Monoclinic AlIn5SbAs5 from first principles

AlIn5SbAs5 was built from In6PAs5 (Pm; itself made from InAs by substitution) by replacing 16.7% of the In by Al in an ordered pattern, then replacing P by Sb.

We optimised the atoms and lattice with plane-wave r2SCAN in VASP, keeping the symmetry. We then ran the hybrid PBE0 (VASP) on the result. For comparison we relaxed it with PBEsol (Quantum ESPRESSO).

Computing times, on virtual CPUs of a shared server
Method | k-points | One run
r2SCAN (VASP) | 4×7×3 | not given
r2SCAN (GPAW) | 4×7×3 | 23 min on 8 CPUs
PBEsol (Quantum ESPRESSO) | 4×7×3 | not given
revTPSS (VASP) | 4×7×3 | not given
PBE0 (VASP) | 2×4×2 | not given
One run is the wall time to compute the 12-atom cell from scratch, at fixed geometry with those k-points, plus any analysis of its bands, orbitals and charges, which differs between methods.

data_AlIn5SbAs5
_symmetry_space_group_name_H-M 'Pm'
_symmetry_Int_Tables_number 6
_cell_length_a 7.487
_cell_length_b 4.331
_cell_length_c 10.575
_cell_angle_alpha 90
_cell_angle_beta 90.13
_cell_angle_gamma 90
loop_
_atom_site_label
_atom_site_fract_x
_atom_site_fract_y
_atom_site_fract_z
Sb1 0.4868 0.5 0.0088
As1 0.0138 0 0.0035
As2 0.3296 0 0.3263
As3 0.6694 0 0.6637
As4 0.834 0.5 0.3343
As5 0.1665 0.5 0.6635
Al1 0.3188 0 0.0926
In1 0.6649 0 0.4127
In2 0.0041 0 0.7505
In3 0.8455 0.5 0.0859
In4 0.1667 0.5 0.4145
In5 0.4999 0.5 0.7437

Al has 2 As at 2.47 and 2 Sb at 2.66 Å.

Band gap (eV): r2SCAN gives 0.25, PBE0 gives 1.19, PBEsol gives 0.00
Formation energy (eV/atom): r2SCAN gives −0.384, PBEsol gives −0.197
Volume per atom (Å³): r2SCAN gives 28.57, PBEsol gives 28.29

The r2SCAN gap is so narrow that the bands may be crossed or inverted. The tight-binding model GFN1-xTB has no result, as it failed a test of convergence.

At 0 K, the machine-learned potential MACE-MPA-0 finds no imaginary vibration in a supercell of 24 atoms.